Relaxed structures: TiSi2

The amount of Ga in TiSi2 was varied, by putting it in place of one Si atom in cells of 36, 24 and 6 atoms. In each cell the atoms and the lattice relaxed.

Ga substituting for Si in TiSi2 (Fddd), 4.17% Ga, relaxed in PBEsol (VASP):
36
Lattice="0 8.193 0 7.1559 0 4.2639 7.1544 0 -4.2613" pbc="T T T"
Ti 8.329 6.134 -2.168
Si 8.355 0.684 -2.12
Ti 5.962 2.039 -2.13
Ti 10.732 2.055 -2.124
Si 3.582 3.388 -2.127
Si 8.343 3.388 -2.134
Si 5.962 4.802 -2.13
Si 10.721 4.815 -2.118
Ti 3.596 6.134 -2.093
Si 5.962 7.477 -2.13
Ti 2.385 0 0
Ti 7.131 0.018 0.003
Ti 11.949 0.018 0
Si 0.008 1.346 0.003
Si 4.762 1.346 -0.002
Si 9.54 1.345 0.002
Si 2.385 2.752 0
Si 7.15 2.758 -0.002
Si 11.931 2.758 0.005
Ti 4.769 4.103 0.005
Ti 9.54 4.052 0.002
Si 2.385 5.444 0
Si 7.171 5.447 -0.005
Si 11.909 5.447 0.008
Ga 9.54 6.829 0.002
Si 4.777 6.855 0.01
Si 5.963 0.713 2.132
Si 10.725 0.684 2.123
Ti 8.348 2.055 2.127
Si 5.963 3.397 2.132
Si 8.359 4.815 2.122
Ti 5.963 6.141 2.132
Si 3.591 7.495 2.116
Si 8.335 7.495 2.149
Ti 7.157 4.103 4.26
Si 7.149 6.855 4.255

Ga substituting for Si in TiSi2 (Fddd), 6.25% Ga, relaxed in PBEsol (VASP):
24
Lattice="-4.7782 4.1025 -4.2668 4.7782 4.1025 4.2668 4.7766 4.1025 -4.265" pbc="T T T"
Si 1.2 8.889 -6.387
Ti -2.39 4.107 -4.266
Si 0.011 5.458 -4.278
Si 4.764 5.458 -4.253
Ga 2.388 6.84 -4.265
Si 2.388 9.553 -4.265
Si -1.18 3.407 -2.153
Ti 5.952 10.244 -2.171
Ti 1.197 2.053 -2.131
Si 3.584 3.388 -2.131
Si 1.204 4.824 -2.149
Ti 3.602 6.142 -2.093
Ti -1.198 6.155 -2.134
Si 1.179 7.509 -2.113
Si 5.97 7.491 -2.133
Si 3.575 8.889 -2.144
Si 2.389 2.757 0
Ti 0.028 4.121 -0.006
Ti 4.749 4.121 0.007
Si 2.389 5.455 0
Si -0.005 6.867 -0.008
Si 4.783 6.867 0.009
Ti 7.166 8.166 0.001
Si 3.573 4.824 2.15

Ga substituting for Si in TiSi2 (Fddd), 25% Ga, relaxed in PBEsol (VASP):
6
Lattice="2.4129 -4.1362 0.0037 -2.4129 -4.1362 -0.0037 -2.4195 0 -4.3144" pbc="T T T"
Si -1.21 -7.58 -2.157
Si -1.21 -4.838 -2.157
Ti -1.21 -2.09 -2.157
Si 0 -6.879 0
Ti 0 -4.135 0
Ga 0 -1.363 0
